Relaxed structures from a DFT study of Br on C's site in C (Fd-3m)

They can include metastable forms and reference structures, such as a clean host or a free molecule. Learned potentials proposed many of the starting structures, and made any amorphous part.

A periodic cell (BrC127, charge +3), relaxed in r2SCAN:
128
Lattice="7.1195 -7.1195 0 7.1195 0 7.1195 0 -7.1195 7.1195" pbc="T T T"
C 4.873 -3.982 1.341
C 3.142 -2.251 1.346
C 6.508 -5.627 1.497
C 1.5 -0.615 1.507
C 3.993 -4.891 2.225
C 2.228 -3.129 2.227
C 7.561 -8.497 2.267
C 5.74 -6.679 2.267
C 6.678 -7.564 3.134
C 4.873 -5.774 3.137
C 8.451 -5.788 3.13
C 3.118 -4.005 3.114
C 6.668 -3.98 3.138
C 1.348 -2.251 3.14
C 4.898 -2.225 3.114
C 3.143 -0.456 3.141
C 7.559 -10.235 4.005
C 5.777 -8.456 4.009
C 9.348 -8.458 4.018
C 4.005 -6.678 4.002
C 7.564 -6.674 4.019
C 2.227 -4.891 3.989
C 5.782 -4.891 4.016
C 4.007 -3.115 4.005
C 6.676 -9.34 4.894
C 4.895 -7.563 4.897
C 8.456 -7.566 4.902
C 3.142 -5.774 4.865
C 6.674 -5.784 4.902
C 10.231 -5.786 4.894
C 1.348 -3.98 4.87
C 4.897 -4.005 4.896
C 8.453 -4.005 4.897
C 3.119 -2.224 4.895
C 6.669 -2.247 4.868
C 4.873 -0.453 4.871
C 7.558 -11.972 5.742
C 2.267 -6.67 5.738
C 5.778 -10.226 5.777
C 9.347 -10.219 5.78
C 4.007 -8.457 5.782
C 7.561 -8.452 5.786
C 11.113 -8.455 5.782
C 5.785 -6.676 5.787
C 9.34 -6.672 5.786
C 4.016 -4.892 5.781
C 7.564 -4.896 5.786
C 5.783 -3.125 5.78
C 1.501 -5.613 6.501
C 6.508 -0.603 6.514
C 6.674 -11.103 6.673
C 4.896 -9.343 6.676
C 8.455 -9.337 6.673
C 3.131 -7.561 6.677
C 6.677 -7.563 6.675
C 10.226 -7.565 6.672
C 4.904 -5.783 6.673
C 8.453 -5.785 6.676
C 11.995 -5.784 6.675
C 3.142 -3.977 6.662
C 6.674 -4.011 6.673
C 10.232 -4.006 6.675
C 4.872 -2.249 6.665
C 8.45 -2.24 6.677
Br 7.574 -13.792 7.562
C 5.744 -11.975 7.561
C 9.387 -11.969 7.559
C 4.003 -10.235 7.561
C 7.562 -10.222 7.563
C 11.122 -10.232 7.568
C 2.267 -8.5 7.568
C 5.785 -8.451 7.562
C 9.34 -8.452 7.565
C 12.86 -8.495 7.566
C 4.016 -6.674 7.562
C 7.563 -6.674 7.564
C 11.109 -6.674 7.562
C 5.787 -4.897 7.566
C 9.341 -4.896 7.562
C 7.562 -3.127 7.564
C 8.452 -11.107 8.449
C 6.673 -9.337 8.453
C 10.231 -9.341 8.453
C 4.902 -7.564 8.454
C 8.453 -7.562 8.452
C 11.995 -7.562 8.451
C 3.132 -5.788 8.45
C 6.677 -5.786 8.453
C 10.228 -5.783 8.454
C 4.896 -4.007 8.451
C 8.455 -4.012 8.454
C 6.676 -2.243 8.453
C 11.126 -12.01 9.345
C 5.782 -10.223 9.345
C 9.345 -10.23 9.347
C 12.897 -10.239 9.347
C 4.019 -8.457 9.347
C 7.563 -8.452 9.339
C 11.117 -8.457 9.347
C 5.786 -6.673 9.342
C 9.341 -6.675 9.34
C 7.562 -4.896 9.342
C 9.387 -13.797 9.389
C 7.56 -11.971 9.385
C 10.233 -11.124 10.234
C 8.452 -9.341 10.23
C 12.012 -9.345 10.235
C 6.676 -7.564 10.226
C 10.231 -7.563 10.231
C 4.896 -5.785 10.23
C 8.456 -5.784 10.225
C 6.675 -4.005 10.23
C 11.125 -13.79 11.124
C 9.343 -12.011 11.128
C 12.897 -12.009 11.116
C 7.566 -10.234 11.123
C 11.12 -10.234 11.124
C 5.782 -8.455 11.111
C 9.345 -8.458 11.118
C 7.562 -6.672 11.111
C 12.012 -11.123 12.013
C 10.233 -9.344 12.014
C 8.452 -7.561 11.995
C 6.674 -5.784 11.993
C 12.861 -13.789 12.863
C 11.115 -12.011 12.899
C 9.345 -10.238 12.901
C 7.559 -8.494 12.861

A periodic cell (BrC127, charge +1), relaxed in r2SCAN:
128
Lattice="7.1195 -7.1195 0 7.1195 0 7.1195 0 -7.1195 7.1195" pbc="T T T"
Br 7.402 -6.817 0.594
C 4.858 -3.965 1.338
C 3.143 -2.253 1.338
C 6.507 -5.496 1.526
C 1.581 -0.612 1.503
C 3.987 -4.883 2.234
C 2.228 -3.126 2.233
C 7.604 -8.492 2.268
C 5.744 -6.616 2.269
C 6.689 -7.542 3.118
C 8.455 -5.775 3.129
C 3.109 -4.005 3.123
C 1.347 -2.253 3.149
C 4.893 -2.219 3.116
C 3.142 -0.443 3.148
C 4.861 -5.765 3.152
C 6.674 -3.963 3.154
C 7.561 -10.239 4.016
C 9.348 -8.458 4.022
C 5.787 -8.443 4
C 3.991 -6.668 4.017
C 7.567 -6.663 4.015
C 2.216 -4.895 4.009
C 5.774 -4.881 4.023
C 3.999 -3.114 4.009
C 6.675 -9.336 4.895
C 4.896 -7.556 4.895
C 8.457 -7.559 4.901
C 3.112 -5.785 4.897
C 6.673 -5.776 4.901
C 10.235 -5.779 4.896
C 1.328 -3.999 4.894
C 4.887 -4.006 4.902
C 8.454 -4 4.896
C 6.674 -2.257 4.86
C 3.109 -2.227 4.901
C 4.86 -0.442 4.863
C 7.546 -12.001 5.777
C 5.78 -10.221 5.783
C 9.335 -10.232 5.791
C 11.106 -8.457 5.779
C 4.008 -8.449 5.781
C 7.562 -8.446 5.786
C 2.225 -6.683 5.777
C 5.784 -6.669 5.787
C 9.342 -6.668 5.787
C 3.997 -4.895 5.791
C 7.564 -4.891 5.787
C 5.774 -3.127 5.778
C 6.513 -0.629 6.399
C 1.399 -5.706 6.601
C 6.667 -11.101 6.682
C 4.894 -9.336 6.675
C 8.453 -9.335 6.676
C 3.127 -7.564 6.681
C 6.675 -7.558 6.676
C 10.23 -7.559 6.673
C 4.896 -5.781 6.677
C 8.455 -5.78 6.676
C 12.01 -5.78 6.676
C 3.111 -4.001 6.681
C 6.673 -4.006 6.672
C 10.235 -4.001 6.675
C 4.861 -2.256 6.662
C 8.456 -2.234 6.669
C 12.863 -8.494 7.513
C 9.344 -12.002 7.578
C 5.738 -11.939 7.584
C 4 -10.228 7.567
C 7.56 -10.217 7.567
C 11.11 -10.241 7.563
C 2.284 -8.495 7.577
C 5.783 -8.446 7.565
C 9.342 -8.446 7.565
C 4.011 -6.671 7.567
C 7.562 -6.668 7.565
C 11.118 -6.665 7.56
C 5.784 -4.891 7.565
C 9.342 -4.891 7.564
C 7.567 -3.119 7.558
C 12.019 -7.541 8.437
C 6.689 -2.223 8.438
C 8.447 -11.1 8.463
C 6.671 -9.332 8.458
C 10.236 -9.335 8.452
C 4.898 -7.561 8.458
C 8.454 -7.558 8.453
C 3.127 -5.785 8.46
C 6.674 -5.78 8.454
C 10.23 -5.777 8.455
C 4.896 -3.999 8.452
C 8.456 -4.005 8.455
C 11.127 -12.005 9.345
C 9.346 -10.22 9.346
C 12.907 -10.225 9.338
C 7.562 -8.447 9.342
C 11.13 -8.442 9.338
C 5.783 -6.668 9.342
C 9.342 -6.669 9.341
C 7.562 -4.891 9.342
C 9.402 -13.802 9.389
C 7.55 -11.933 9.398
C 5.775 -10.213 9.354
C 4.014 -8.456 9.352
C 10.237 -11.115 10.234
C 8.454 -9.336 10.233
C 12.022 -9.332 10.227
C 6.671 -7.562 10.228
C 10.236 -7.556 10.23
C 4.894 -5.78 10.233
C 8.452 -5.781 10.231
C 6.676 -3.999 10.231
C 11.119 -13.79 11.124
C 9.346 -12.005 11.128
C 12.9 -12.006 11.117
C 7.559 -10.229 11.126
C 11.127 -10.224 11.12
C 5.776 -8.457 11.11
C 9.347 -8.45 11.115
C 7.56 -6.672 11.113
C 12.016 -11.116 12.011
C 10.236 -9.338 12.011
C 8.448 -7.568 11.995
C 6.667 -5.786 11.997
C 12.86 -13.807 12.837
C 7.551 -8.502 12.829
C 11.124 -12.007 12.903
C 9.346 -10.234 12.901

A periodic cell (BrC127, charge -1), relaxed in r2SCAN:
128
Lattice="7.1195 -7.1195 0 7.1195 0 7.1195 0 -7.1195 7.1195" pbc="T T T"
C 4.854 -3.958 1.348
C 3.121 -2.232 1.326
C 1.491 -0.553 1.442
C 6.496 -5.487 1.629
C 7.582 -8.461 2.235
C 3.986 -4.88 2.239
C 2.22 -3.113 2.226
C 5.743 -6.605 2.295
C 6.68 -7.536 3.114
C 8.454 -5.768 3.129
C 3.103 -4 3.118
C 1.332 -2.231 3.126
C 4.887 -2.216 3.112
C 3.119 -0.432 3.126
C 4.854 -5.769 3.16
C 6.681 -3.956 3.161
C 7.564 -10.23 4.006
C 5.79 -8.444 4.004
C 9.338 -8.45 4.008
C 3.996 -6.665 4.015
C 7.565 -6.662 4.012
C 2.22 -4.893 4.005
C 5.772 -4.877 4.027
C 3.995 -3.112 4.006
C 6.678 -9.34 4.898
C 4.897 -7.558 4.896
C 8.455 -7.558 4.899
C 3.124 -5.792 4.883
C 6.673 -5.776 4.902
C 10.241 -5.782 4.9
C 1.331 -3.992 4.888
C 4.889 -4.007 4.902
C 8.458 -4.002 4.897
C 6.681 -2.268 4.852
C 3.103 -2.223 4.895
C 4.853 -0.455 4.854
C 7.591 -12.005 5.784
C 5.792 -10.235 5.795
C 9.34 -10.227 5.788
C 11.104 -8.463 5.775
C 4.009 -8.45 5.786
C 7.564 -8.449 5.788
C 2.251 -6.656 5.772
C 5.785 -6.669 5.788
C 9.346 -6.671 5.788
C 4.003 -4.89 5.787
C 7.565 -4.892 5.787
C 5.771 -3.133 5.773
C 6.494 -0.74 6.388
C 1.529 -5.641 6.547
C 6.684 -11.126 6.702
C 4.897 -9.34 6.679
C 8.456 -9.337 6.68
C 3.123 -7.556 6.678
C 6.676 -7.559 6.678
C 10.235 -7.563 6.676
C 4.897 -5.78 6.676
C 8.457 -5.782 6.676
C 12.029 -5.8 6.694
C 3.126 -3.985 6.689
C 6.673 -4.007 6.671
C 10.241 -4.006 6.678
C 4.852 -2.267 6.666
C 8.454 -2.236 6.663
C 12.861 -8.523 7.503
Br 7.222 -13.811 7.585
C 9.372 -11.991 7.554
C 5.747 -11.944 7.629
C 3.994 -10.221 7.572
C 7.567 -10.226 7.577
C 11.116 -10.237 7.561
C 2.247 -8.463 7.57
C 5.785 -8.449 7.568
C 9.345 -8.449 7.567
C 4.007 -6.67 7.566
C 7.565 -6.67 7.567
C 11.124 -6.672 7.568
C 5.785 -4.893 7.565
C 9.345 -4.893 7.567
C 7.565 -3.118 7.557
C 12.025 -7.547 8.442
C 6.68 -2.221 8.433
C 8.457 -11.105 8.47
C 6.673 -9.335 8.461
C 10.241 -9.337 8.455
C 4.896 -7.561 8.456
C 8.457 -7.561 8.457
C 3.123 -5.781 8.452
C 6.675 -5.782 8.456
C 10.234 -5.78 8.459
C 4.897 -4.001 8.454
C 8.454 -4.004 8.454
C 11.129 -12.01 9.347
C 9.35 -10.221 9.348
C 12.909 -10.23 9.34
C 4 -8.45 9.344
C 7.564 -8.45 9.346
C 11.133 -8.444 9.34
C 5.785 -6.673 9.345
C 9.345 -6.671 9.346
C 7.564 -4.893 9.346
C 9.366 -13.795 9.356
C 7.553 -11.93 9.424
C 5.772 -10.209 9.36
C 10.241 -11.118 10.238
C 8.459 -9.338 10.237
C 12.025 -9.336 10.232
C 6.673 -7.566 10.232
C 10.241 -7.559 10.234
C 4.897 -5.784 10.237
C 8.455 -5.784 10.235
C 6.677 -4.003 10.237
C 11.112 -13.796 11.116
C 9.349 -12.009 11.133
C 12.911 -12.019 11.133
C 7.559 -10.231 11.126
C 11.133 -10.231 11.127
C 5.772 -8.465 11.106
C 9.35 -8.45 11.121
C 7.566 -6.681 11.124
C 12.026 -11.126 12.022
C 10.241 -9.343 12.015
C 8.455 -7.573 12.006
C 6.684 -5.806 12.025
C 12.866 -13.857 12.84
C 7.551 -8.53 12.827
C 11.137 -12.019 12.914
C 9.35 -10.239 12.906

A periodic cell (BrC127, charge -1, atomic moments summing to 1.3 μB), relaxed in r2SCAN:
128
Lattice="7.1195 -7.1195 0 7.1195 0 7.1195 0 -7.1195 7.1195" pbc="T T T"
C 4.862 -3.959 1.346
C 3.128 -2.241 1.326
C 1.533 -0.632 1.518
C 6.505 -5.495 1.621
C 7.583 -8.481 2.25
C 3.991 -4.884 2.234
C 2.221 -3.121 2.225
C 5.747 -6.608 2.296
C 6.68 -7.544 3.118
C 8.456 -5.775 3.125
C 3.108 -4.004 3.114
C 1.327 -2.246 3.135
C 4.893 -2.219 3.11
C 3.128 -0.438 3.13
C 4.862 -5.771 3.159
C 6.687 -3.957 3.161
C 7.56 -10.234 4.003
C 9.34 -8.456 4.011
C 5.789 -8.446 4.004
C 3.998 -6.668 4.011
C 7.566 -6.667 4.011
C 2.22 -4.893 3.998
C 5.778 -4.879 4.026
C 3.999 -3.115 4.003
C 6.688 -2.27 4.848
C 6.677 -9.342 4.896
C 4.895 -7.561 4.896
C 8.457 -7.561 4.899
C 3.127 -5.792 4.878
C 6.676 -5.779 4.901
C 10.246 -5.785 4.897
C 1.327 -3.982 4.873
C 4.893 -4.008 4.9
C 8.462 -4.007 4.894
C 3.111 -2.224 4.894
C 4.864 -0.457 4.851
C 7.582 -11.987 5.757
C 5.789 -10.233 5.792
C 9.341 -10.227 5.782
C 4.005 -8.452 5.786
C 7.565 -8.451 5.786
C 11.112 -8.463 5.775
C 2.245 -6.661 5.762
C 5.785 -6.673 5.786
C 9.351 -6.674 5.786
C 4.005 -4.895 5.784
C 7.569 -4.896 5.785
C 5.779 -3.136 5.77
C 6.509 -0.732 6.389
C 1.533 -5.597 6.489
C 6.68 -11.118 6.694
C 4.896 -9.342 6.676
C 8.458 -9.338 6.676
C 3.112 -7.562 6.676
C 6.677 -7.562 6.675
C 10.242 -7.563 6.675
C 4.896 -5.785 6.675
C 8.462 -5.785 6.675
C 12.045 -5.801 6.691
C 3.128 -3.987 6.68
C 6.677 -4.012 6.669
C 10.246 -4.009 6.674
C 4.863 -2.269 6.662
C 8.458 -2.238 6.663
C 12.868 -8.526 7.499
Br 7.246 -13.793 7.564
C 9.367 -11.99 7.55
C 5.747 -11.941 7.628
C 3.999 -10.227 7.569
C 7.567 -10.225 7.571
C 11.119 -10.241 7.558
C 2.247 -8.477 7.576
C 5.785 -8.451 7.565
C 9.351 -8.452 7.564
C 4.003 -6.675 7.563
C 7.568 -6.674 7.564
C 11.14 -6.674 7.564
C 5.785 -4.897 7.562
C 9.351 -4.897 7.564
C 7.567 -3.122 7.556
C 12.045 -7.547 8.437
C 3.112 -5.787 8.45
C 8.457 -4.01 8.45
C 6.68 -2.231 8.434
C 8.456 -11.111 8.463
C 6.676 -9.336 8.459
C 10.246 -9.34 8.453
C 4.896 -7.563 8.452
C 8.462 -7.562 8.453
C 6.677 -5.785 8.452
C 10.242 -5.784 8.453
C 4.895 -4.007 8.451
C 11.123 -12.017 9.34
C 9.352 -10.227 9.342
C 12.908 -10.235 9.336
C 4.005 -8.454 9.342
C 7.569 -8.452 9.341
C 11.142 -8.446 9.335
C 5.785 -6.675 9.341
C 9.351 -6.674 9.341
C 7.566 -4.897 9.341
C 9.367 -13.807 9.366
C 7.557 -11.934 9.422
C 5.777 -10.211 9.359
C 10.243 -11.122 10.235
C 8.463 -9.343 10.231
C 12.026 -9.34 10.229
C 6.677 -7.568 10.226
C 10.246 -7.563 10.229
C 4.895 -5.786 10.231
C 8.457 -5.788 10.228
C 6.677 -4.006 10.231
C 11.119 -13.799 11.117
C 9.352 -12.015 11.129
C 12.908 -12.021 11.123
C 7.564 -10.233 11.124
C 11.134 -10.233 11.124
C 5.779 -8.468 11.102
C 9.352 -8.454 11.116
C 7.567 -6.681 11.117
C 12.026 -11.128 12.018
C 10.242 -9.345 12.012
C 8.457 -7.575 12.001
C 6.68 -5.804 12.008
C 12.869 -13.859 12.833
C 7.558 -8.533 12.825
C 11.142 -12.022 12.911
C 9.353 -10.242 12.903

A periodic cell (BrC127, charge -3), relaxed in r2SCAN:
128
Lattice="7.1195 -7.1195 0 7.1195 0 7.1195 0 -7.1195 7.1195" pbc="T T T"
C 4.862 -3.952 1.349
C 3.131 -2.236 1.321
C 1.58 -0.649 1.538
C 6.494 -5.48 1.635
C 7.607 -8.463 2.238
C 3.992 -4.877 2.243
C 2.225 -3.115 2.227
C 5.747 -6.596 2.305
C 6.686 -7.534 3.116
C 8.46 -5.77 3.123
C 3.106 -4 3.119
C 1.326 -2.233 3.13
C 4.895 -2.215 3.112
C 3.128 -0.424 3.131
C 4.862 -5.769 3.166
C 6.688 -3.953 3.166
C 7.566 -10.23 4.008
C 5.797 -8.44 4.004
C 9.344 -8.449 4.01
C 4.007 -6.667 4.012
C 7.57 -6.661 4.011
C 2.224 -4.893 4.006
C 5.778 -4.874 4.033
C 4 -3.111 4.009
C 6.683 -9.341 4.897
C 4.901 -7.56 4.897
C 8.462 -7.558 4.901
C 3.129 -5.798 4.885
C 6.68 -5.776 4.905
C 10.251 -5.781 4.901
C 1.326 -3.989 4.887
C 4.895 -4.007 4.905
C 8.467 -4.004 4.901
C 6.689 -2.268 4.852
C 3.107 -2.221 4.898
C 4.863 -0.453 4.851
C 7.607 -11.999 5.777
C 5.797 -10.233 5.799
C 9.344 -10.227 5.79
C 11.113 -8.464 5.775
C 4.01 -8.447 5.793
C 7.572 -8.449 5.789
C 5.789 -6.669 5.791
C 9.354 -6.672 5.789
C 2.252 -6.646 5.776
C 4.008 -4.893 5.791
C 7.572 -4.893 5.79
C 5.779 -3.135 5.773
C 6.503 -0.738 6.386
C 1.58 -5.576 6.477
C 6.684 -11.121 6.705
C 4.902 -9.341 6.679
C 8.463 -9.336 6.681
C 3.118 -7.561 6.679
C 6.681 -7.561 6.678
C 10.246 -7.56 6.678
C 4.901 -5.782 6.679
C 8.468 -5.782 6.679
C 12.055 -5.805 6.702
C 3.131 -3.986 6.695
C 6.68 -4.008 6.673
C 10.25 -4.004 6.679
C 4.865 -2.268 6.668
C 8.462 -2.229 6.667
C 9.372 -11.997 7.544
C 12.87 -8.527 7.496
Br 7.183 -13.787 7.57
C 5.747 -11.932 7.641
C 4.007 -10.228 7.573
C 7.571 -10.226 7.578
C 11.128 -10.232 7.563
C 2.253 -8.466 7.592
C 5.789 -8.448 7.569
C 9.354 -8.45 7.567
C 4.006 -6.671 7.568
C 7.572 -6.671 7.568
C 11.14 -6.671 7.568
C 5.789 -4.894 7.567
C 9.354 -4.892 7.569
C 7.571 -3.116 7.559
C 12.055 -7.536 8.435
C 6.685 -2.221 8.432
C 8.461 -11.113 8.469
C 6.68 -9.334 8.463
C 10.251 -9.337 8.457
C 4.901 -7.56 8.457
C 8.467 -7.56 8.458
C 3.117 -5.781 8.457
C 6.682 -5.781 8.458
C 10.246 -5.781 8.458
C 4.902 -4 8.457
C 8.463 -4.005 8.455
C 11.13 -12.015 9.343
C 9.355 -10.225 9.345
C 12.916 -10.228 9.338
C 4.007 -8.449 9.345
C 7.572 -8.449 9.347
C 11.14 -8.442 9.34
C 5.789 -6.672 9.345
C 9.355 -6.67 9.347
C 7.572 -4.893 9.347
C 9.371 -13.816 9.359
C 7.558 -11.931 9.425
C 5.778 -10.206 9.364
C 10.247 -11.12 10.238
C 8.467 -9.337 10.235
C 12.03 -9.335 10.232
C 6.68 -7.565 10.232
C 10.251 -7.56 10.235
C 4.902 -5.782 10.24
C 8.462 -5.784 10.235
C 6.684 -4 10.239
C 11.127 -13.793 11.124
C 9.355 -12.013 11.131
C 12.917 -12.02 11.132
C 7.567 -10.23 11.128
C 11.138 -10.231 11.127
C 5.779 -8.466 11.104
C 9.355 -8.448 11.124
C 7.571 -6.68 11.125
C 12.03 -11.126 12.024
C 10.248 -9.342 12.017
C 8.461 -7.572 12.012
C 6.686 -5.807 12.02
C 12.868 -13.863 12.833
C 7.56 -8.529 12.831
C 11.14 -12.018 12.916
C 9.356 -10.236 12.91

A periodic cell (BrC127, charge -2, atomic moments summing to 0.6 μB), relaxed in r2SCAN:
128
Lattice="7.1195 -7.1195 0 7.1195 0 7.1195 0 -7.1195 7.1195" pbc="T T T"
C 4.853 -3.956 1.348
C 3.123 -2.237 1.323
C 1.545 -0.619 1.508
C 6.491 -5.489 1.625
C 7.589 -8.464 2.239
C 3.983 -4.879 2.239
C 2.217 -3.115 2.226
C 5.74 -6.602 2.297
C 6.678 -7.536 3.112
C 8.45 -5.77 3.125
C 3.099 -4.001 3.118
C 1.324 -2.234 3.13
C 4.887 -2.216 3.112
C 3.121 -0.428 3.131
C 4.853 -5.768 3.162
C 6.68 -3.957 3.161
C 7.56 -10.23 4.007
C 5.788 -8.442 4.003
C 9.336 -8.449 4.01
C 3.995 -6.665 4.013
C 7.561 -6.662 4.01
C 2.216 -4.893 4.005
C 5.769 -4.876 4.028
C 3.992 -3.111 4.007
C 6.673 -9.341 4.896
C 4.892 -7.56 4.896
C 8.452 -7.558 4.9
C 3.121 -5.795 4.884
C 6.671 -5.776 4.902
C 10.24 -5.782 4.899
C 1.324 -3.988 4.885
C 4.886 -4.007 4.903
C 8.457 -4.002 4.897
C 6.679 -2.265 4.853
C 3.099 -2.222 4.897
C 4.852 -0.454 4.852
C 7.589 -11.997 5.775
C 5.788 -10.233 5.796
C 9.336 -10.227 5.789
C 11.102 -8.463 5.775
C 4.002 -8.448 5.789
C 7.561 -8.449 5.788
C 2.245 -6.652 5.774
C 5.78 -6.669 5.788
C 9.344 -6.671 5.787
C 3.999 -4.891 5.789
C 7.562 -4.892 5.787
C 5.769 -3.133 5.773
C 6.49 -0.734 6.389
C 1.547 -5.601 6.505
C 6.677 -11.123 6.701
C 4.892 -9.341 6.678
C 8.452 -9.337 6.68
C 3.112 -7.559 6.68
C 6.672 -7.56 6.677
C 10.234 -7.561 6.677
C 4.893 -5.781 6.678
C 8.456 -5.781 6.677
C 12.033 -5.799 6.695
C 3.123 -3.985 6.692
C 6.67 -4.007 6.672
C 10.24 -4.004 6.678
C 4.853 -2.267 6.666
C 8.451 -2.232 6.666
C 9.365 -11.994 7.549
C 12.859 -8.523 7.501
Br 7.186 -13.792 7.568
C 5.741 -11.939 7.633
C 3.996 -10.225 7.573
C 7.562 -10.226 7.576
C 11.115 -10.235 7.561
C 2.246 -8.467 7.584
C 9.344 -8.45 7.567
C 5.78 -8.449 7.568
C 3.999 -6.671 7.567
C 7.562 -6.671 7.567
C 11.126 -6.671 7.567
C 5.78 -4.893 7.566
C 9.344 -4.892 7.567
C 7.562 -3.115 7.558
C 12.032 -7.542 8.439
C 6.677 -2.218 8.433
C 8.452 -11.109 8.468
C 6.671 -9.334 8.461
C 10.24 -9.337 8.456
C 4.893 -7.56 8.456
C 8.456 -7.56 8.457
C 3.112 -5.783 8.454
C 6.672 -5.782 8.457
C 10.234 -5.781 8.457
C 4.892 -4 8.456
C 8.452 -4.005 8.454
C 11.121 -12.013 9.344
C 9.346 -10.223 9.345
C 12.907 -10.227 9.338
C 4 -8.45 9.345
C 7.563 -8.45 9.347
C 11.131 -8.443 9.34
C 5.78 -6.672 9.346
C 9.344 -6.671 9.346
C 7.561 -4.892 9.346
C 9.364 -13.809 9.361
C 7.549 -11.934 9.421
C 5.77 -10.209 9.36
C 10.237 -11.119 10.238
C 8.457 -9.339 10.237
C 12.021 -9.336 10.232
C 6.671 -7.565 10.231
C 10.24 -7.559 10.234
C 4.892 -5.781 10.238
C 8.452 -5.784 10.234
C 6.673 -4.001 10.238
C 11.115 -13.796 11.12
C 9.345 -12.013 11.132
C 12.907 -12.019 11.131
C 7.555 -10.23 11.127
C 11.128 -10.23 11.127
C 5.769 -8.465 11.105
C 9.345 -8.448 11.122
C 7.561 -6.68 11.124
C 12.021 -11.125 12.022
C 10.236 -9.342 12.016
C 8.45 -7.572 12.009
C 6.678 -5.806 12.022
C 12.859 -13.859 12.835
C 7.548 -8.527 12.832
C 11.131 -12.018 12.914
C 9.345 -10.238 12.908

A periodic cell (BrC127, atomic moments summing to 0.7 μB), relaxed in r2SCAN:
128
Lattice="7.1195 -7.1195 0 7.1195 0 7.1195 0 -7.1195 7.1195" pbc="T T T"
C 4.864 -3.963 1.35
C 3.114 -2.227 1.332
C 1.437 -0.542 1.436
C 6.518 -5.486 1.639
C 3.988 -4.879 2.239
C 2.216 -3.114 2.227
C 7.563 -8.476 2.253
C 5.745 -6.606 2.302
C 6.674 -7.541 3.132
C 8.454 -5.763 3.141
C 3.104 -3.998 3.117
C 1.327 -2.236 3.131
C 4.884 -2.215 3.111
C 3.113 -0.436 3.123
C 4.859 -5.766 3.162
C 6.68 -3.949 3.169
C 7.558 -10.229 4.006
C 9.335 -8.451 4.009
C 5.784 -8.447 4.011
C 3.996 -6.665 4.014
C 7.564 -6.662 4.02
C 2.218 -4.889 4.001
C 5.774 -4.876 4.032
C 3.995 -3.11 4.006
C 6.68 -2.274 4.845
C 6.675 -9.338 4.901
C 4.893 -7.557 4.9
C 8.455 -7.558 4.903
C 3.124 -5.787 4.88
C 6.672 -5.776 4.907
C 10.244 -5.784 4.904
C 1.326 -3.983 4.879
C 4.886 -4.006 4.902
C 8.46 -4.004 4.9
C 3.103 -2.222 4.894
C 4.864 -0.455 4.859
C 7.576 -11.991 5.768
C 5.787 -10.231 5.794
C 9.338 -10.225 5.785
C 4.005 -8.451 5.787
C 11.107 -8.464 5.775
C 7.563 -8.447 5.791
C 2.244 -6.661 5.761
C 5.782 -6.67 5.791
C 9.348 -6.672 5.792
C 4 -4.891 5.787
C 7.566 -4.894 5.79
C 5.774 -3.137 5.772
C 6.516 -0.746 6.383
C 1.522 -5.614 6.513
C 6.683 -11.113 6.698
C 4.894 -9.338 6.68
C 8.456 -9.334 6.68
C 3.116 -7.556 6.674
C 6.674 -7.559 6.679
C 10.239 -7.563 6.676
C 4.893 -5.781 6.677
C 8.458 -5.783 6.679
C 12.042 -5.803 6.699
C 3.125 -3.983 6.683
C 6.672 -4.011 6.671
C 10.244 -4.008 6.68
C 4.859 -2.267 6.663
C 8.454 -2.245 6.659
C 12.862 -8.527 7.502
Br 7.282 -13.845 7.617
C 9.365 -11.984 7.558
C 5.76 -11.946 7.628
C 3.993 -10.22 7.572
C 7.567 -10.219 7.576
C 11.116 -10.238 7.56
C 2.235 -8.466 7.56
C 5.782 -8.447 7.568
C 9.348 -8.447 7.567
C 4.002 -6.669 7.565
C 7.565 -6.671 7.567
C 11.131 -6.673 7.569
C 5.782 -4.895 7.566
C 9.348 -4.896 7.567
C 7.564 -3.125 7.558
C 12.034 -7.546 8.442
C 6.674 -2.237 8.437
C 8.457 -11.1 8.469
C 6.673 -9.331 8.461
C 10.243 -9.336 8.455
C 4.892 -7.559 8.454
C 8.459 -7.56 8.456
C 3.116 -5.778 8.452
C 6.674 -5.783 8.454
C 10.239 -5.78 8.459
C 4.893 -4.004 8.453
C 8.455 -4.008 8.454
C 11.124 -12.011 9.347
C 9.353 -10.22 9.348
C 12.903 -10.235 9.342
C 3.996 -8.447 9.343
C 7.566 -8.448 9.344
C 11.139 -8.443 9.339
C 5.782 -6.672 9.343
C 9.348 -6.671 9.344
C 7.563 -4.895 9.343
C 9.353 -13.784 9.361
C 7.559 -11.916 9.437
C 5.774 -10.206 9.361
C 10.242 -11.118 10.239
C 8.46 -9.338 10.234
C 12.022 -9.337 10.233
C 6.673 -7.566 10.228
C 10.243 -7.559 10.232
C 4.894 -5.784 10.234
C 8.456 -5.784 10.231
C 6.675 -4.006 10.234
C 11.113 -13.796 11.116
C 9.354 -12.008 11.139
C 12.907 -12.018 11.128
C 7.564 -10.231 11.127
C 11.133 -10.232 11.128
C 5.774 -8.465 11.102
C 9.352 -8.452 11.117
C 7.567 -6.68 11.115
C 12.025 -11.127 12.023
C 10.242 -9.344 12.014
C 8.456 -7.573 11.996
C 6.684 -5.802 12.01
C 12.88 -13.852 12.843
C 7.559 -8.542 12.812
C 11.145 -12.021 12.917
C 9.355 -10.243 12.904
